Relaxed structures: MgZn3O4

The amount of N in MgZn3O4 was varied, by putting it in place of one O atom (site 4 of 4) in cells of 32 and 8 atoms. In each cell the atoms and the lattice relaxed.

N substituting for O (site 4 of 4) in MgZn3O4 (P3m1), 6.25% N, relaxed in PBEsol (Quantum ESPRESSO):
{"group": "P3m1", "cell": {"a": 6.472, "c": 10.403}, "sites": [["Mg", "1a", 0, 0, 0.995], ["Mg", "3d", 0.5003, 0.0007, 0.9982], ["N", "1a", 0, 0, 0.6906], ["O", "1a", 0, 0, 0.1861], ["O", "1c", "2/3", "1/3", 0.443], ["O", "1c", "2/3", "1/3", 0.9399], ["O", "3d", 0.0026, 0.5013, 0.6917], ["O", "3d", 0.1667, 0.3334, 0.4383], ["O", "3d", 0.1679, 0.3358, 0.9423], ["O", "3d", 0.5007, 0.0014, 0.1887], ["Zn", "1a", 0, 0, 0.5058], ["Zn", "1c", "2/3", "1/3", 0.2521], ["Zn", "1c", "2/3", "1/3", 0.7501], ["Zn", "3d", 0.0024, 0.5012, 0.5001], ["Zn", "3d", 0.1629, 0.3259, 0.7519], ["Zn", "3d", 0.1662, 0.3324, 0.2486]]}

N substituting for O (site 4 of 4) in MgZn3O4 (P3m1), 25% N, relaxed in PBEsol (Quantum ESPRESSO):
8
Lattice="0 1.6049 -2.7798 0 1.6049 2.7798 10.5156 0 0" pbc="T T T"
Zn 2.629 1.605 -0.927
O 4.588 1.605 -0.927
Zn 7.911 1.605 -0.927
O 9.901 1.605 -0.927
O 1.958 1.605 0.927
Zn 5.316 1.605 0.927
N 7.268 1.605 0.927
Mg 10.49 1.605 0.927
